Relaxed structures: BP

In BP, every P atom was replaced by As or Sb. Each began in the structure of BP, and the atoms and the lattice relaxed within its symmetry.

BP (R-3m), relaxed in OFR2 (VASP):
{"group": "R-3m", "cell": {"a": 3.216, "c": 15.75}, "sites": [["B", "6c", 0, 0, 0.0563], ["P", "6c", 0, 0, 0.4301]]}

BP (R-3m), relaxed in r2SCAN+D3(BJ) (VASP):
{"group": "R-3m", "cell": {"a": 3.196, "c": 15.645}, "sites": [["B", "6c", 0, 0, 0.0566], ["P", "6c", 0, 0, 0.4301]]}

BAs (R-3m), relaxed in OFR2 (VASP):
{"group": "R-3m", "cell": {"a": 3.4, "c": 16.675}, "sites": [["As", "6c", 0, 0, 0.427], ["B", "6c", 0, 0, 0.0524]]}

BAs (R-3m), relaxed in r2SCAN+D3(BJ) (VASP):
{"group": "R-3m", "cell": {"a": 3.382, "c": 16.589}, "sites": [["As", "6c", 0, 0, 0.427], ["B", "6c", 0, 0, 0.0525]]}

BSb (R-3m), relaxed in OFR2 (VASP):
{"group": "R-3m", "cell": {"a": 3.73, "c": 18.371}, "sites": [["B", "6c", 0, 0, 0.0472], ["Sb", "6c", 0, 0, 0.4232]]}

BSb (R-3m), relaxed in r2SCAN+D3(BJ) (VASP):
{"group": "R-3m", "cell": {"a": 3.719, "c": 18.338}, "sites": [["B", "6c", 0, 0, 0.0472], ["Sb", "6c", 0, 0, 0.4231]]}

BAs (R-3m), held on the lattice of BP, relaxed in OFR2 (VASP):
{"group": "R-3m", "cell": {"a": 3.216, "c": 15.75}, "sites": [["As", "6c", 0, 0, 0.4272], ["B", "6c", 0, 0, 0.0531]]}

BAs (R-3m), held on the lattice of BP, relaxed in r2SCAN+D3(BJ) (VASP):
{"group": "R-3m", "cell": {"a": 3.196, "c": 15.645}, "sites": [["As", "6c", 0, 0, 0.4271], ["B", "6c", 0, 0, 0.0532]]}
